Relaxed structures: Sb

In pure Sb, one Sb atom in 32 was replaced by As or In. All runs used one cell of 32 atoms, in which the atoms and the lattice relaxed.

As substituting for Sb in Sb (R-3m), 1 in 32, relaxed in PBE (VASP):
{"group": "R3m", "cell": {"a": 17.444, "c": 11.536}, "sites": [["As", "3a", 0, 0, 0.2757], ["Sb", "3a", 0, 0, 0.7337], ["Sb", "9b", 0.0793, 0.1587, 0.3962], ["Sb", "9b", 0.0834, 0.1669, 0.9324], ["Sb", "9b", 0.1658, 0.0829, 0.0661], ["Sb", "9b", 0.1668, 0.3335, 0.0659], ["Sb", "9b", 0.167, 0.3341, 0.6013], ["Sb", "9b", 0.1675, 0.0837, 0.6014], ["Sb", "18c", 0.0826, 0.4152, 0.4001], ["Sb", "18c", 0.0851, 0.4184, 0.9334]]}

In substituting for Sb in Sb (R-3m), 1 in 32, relaxed in PBE (VASP):
{"group": "R3m", "cell": {"a": 17.432, "c": 11.554}, "sites": [["In", "3a", 0, 0, 0.2652], ["Sb", "3a", 0, 0, 0.733], ["Sb", "9b", 0.0834, 0.1668, 0.9334], ["Sb", "9b", 0.084, 0.1681, 0.3995], ["Sb", "9b", 0.1639, 0.0819, 0.0683], ["Sb", "9b", 0.1665, 0.0833, 0.5997], ["Sb", "9b", 0.1668, 0.3336, 0.0669], ["Sb", "9b", 0.1668, 0.3336, 0.5979], ["Sb", "18c", 0.0013, 0.25, 0.7328], ["Sb", "18c", 0.0014, 0.2509, 0.268]]}

In substituting for Sb in Sb (R-3m), 1 in 32, relaxed in r2SCAN (VASP):
{"group": "R3m", "cell": {"a": 17.278, "c": 11.667}, "sites": [["In", "3a", 0, 0, 0.2636], ["Sb", "3a", 0, 0, 0.7313], ["Sb", "9b", 0.0834, 0.1668, 0.935], ["Sb", "9b", 0.0835, 0.167, 0.3965], ["Sb", "9b", 0.1633, 0.0816, 0.0678], ["Sb", "9b", 0.1665, 0.0833, 0.601], ["Sb", "9b", 0.1668, 0.3337, 0.0654], ["Sb", "9b", 0.1669, 0.3339, 0.6006], ["Sb", "18c", 0.0012, 0.2499, 0.7315], ["Sb", "18c", 0.0014, 0.2509, 0.2695]]}
